Computed properties of RuNi2Ge (Fm-3m)

This crystal was modelled from RuCo2Ge (Fm-3m; itself made from Co2FeSi by substitution) by replacing Co by Ni.

How was it computed?
Quantum ESPRESSO relaxed the cell in PBE, with GBRV 1.5 ultrasoft PBE pseudopotentials, cutoffs of 45 Ry for the orbitals and 360 Ry for the density, and Gaussian smearing of 0.1 eV. A copy was also relaxed with the machine-learned potential MACE-MPA-0 and PBEsol (VASP).

Computing times, on virtual CPUs of a shared server
Method | k-points | One run
PBE (Quantum ESPRESSO) | 11×11×11 | 1.8 min on 2 CPUs
PBEsol (VASP) | 11×11×11 | not given
TPSS (VASP) | 11×11×11 | not given
MACE-MPA-0 | n/a | under 1 s on 1 CPU
One run is the wall time to compute the 4-atom cell from scratch, at fixed geometry with those k-points, plus any analysis of its bands, orbitals and charges, which differs between methods.

A machine-learned potential finds that this structure, once disturbed, distorts and gains at least 156 meV per atom. The density of states is a broadened average over interpolated bands, and can be 20% or more from the value at the Fermi level itself. The properties listed below are for a state with no moment on Ni. The Fermi velocity is from interpolated bands, which at times puts it 10 to 20% too low.

Where are the atoms?
The crystal is cubic (Fm-3m). Its primitive cell in extended XYZ format, in Å:
4
Lattice="0 2.9243 2.9243 2.9243 0 2.9243 2.9243 2.9243 0" pbc="T T T"
Ni 4.386 4.386 4.386
Ni 1.462 1.462 1.462
Ge 2.924 2.924 2.924
Ru 0 0 0

What does the calculation predict?
Method | Formation energy (eV/atom) | Volume per atom (Å³) | Density of states at E_F (states/eV per atom) | Mean Fermi velocity (10⁵ m/s)
PBE | 0.104 | 12.50 | 1.33 | 1.7
MACE-MPA-0 | 0.091 | 12.58 | n/a | n/a
PBEsol | 0.060 | 12.02 | 1.25 | 1.7

It has no band gap in PBE, and the states at the Fermi level are mainly Ru d and Ni d.

What is known of its stability?
At 0 K, MACE-MPA-0 finds it unstable against strain. In PBE it is unstable against its elements.